Hexagonal Zr2Fe3Ge from first principles

The starting structure is Materials Project mp-21040.

Method
VASP relaxed the atoms and the lattice in PBE, with PBE PAW potentials (Fe_pv, Ge_d, Zr_sv), a 520 eV cutoff, Gaussian smearing of 0.1 eV and 6×6×3 k-points along the computed cell's own vectors. The spins are collinear and spin–orbit coupling is left out, so no moment has an orbital part. An atom's moment is the part within a sphere round it, so the atoms' moments needn't add up to the cell's. In a test, such moments on V to Ni lay typically 0.2 to 0.4 μB from measured ordered moments. In a test, a search of spin orders like the one below ended with antiparallel spins for three in four known antiferromagnets, and with parallel ones for seven in eight ferromagnets.

Computing times, on virtual CPUs of a shared Intel Xeon server
Method | k-points | Work | Runs | Total CPU time
PBE (VASP) | 6×6×3 | 1 cell of 12 atoms, relaxed | 6 | 4 h
A total includes any relaxation, mostly from another method's geometry, and further runs for band edges, spin states, other properties or references, whose cells and meshes can differ.

The PBE formation energy is against the pure elements, each relaxed by the same method, and has no fitted corrections. In a test on known compounds, such values lay typically 0.05 eV per atom from measured enthalpies, and over 0.18 in one case of ten. It doesn't show whether the crystal is stable against other compounds.

Results
Property | Method and value
Net spin moment of the 12-atom cell | PBE gives 7.95 μB
Formation energy | PBE gives −0.462 eV/atom
Volume | PBE gives 14.83 Å³ per atom

In PBE the state given has antiparallel spins that don't cancel, and no gap or one of under 0.1 eV. Its spins started with sizes of 3 μB on Fe. The crystal was first relaxed from a start with parallel spins, and two other patterns of signs were then tried at that geometry. The first state is the one given. The nearest other had antiparallel spins that cancel, and lay 8 meV per atom of Fe above it. So small a difference leaves the true order open. The relaxation kept the symmetry of the atoms and their starting spins. Any distortions of under 0.02 Å were then averaged out.

Structure
The crystal is hexagonal, P63/mmc (No. 194), with a = 5.013 Å, c = 8.174 Å. These and the sites are of the conventional cell, and the computed one has 12 atoms.

Element | Site | Position | Spin moment in PBE (μB)
Fe | 6h | 0.3464, 0.1732, 1/4 | 1.71
Ge | 2a | 0, 0, 0 | −0.02
Zr | 4f | 1/3, 2/3, 0.0659 | −0.35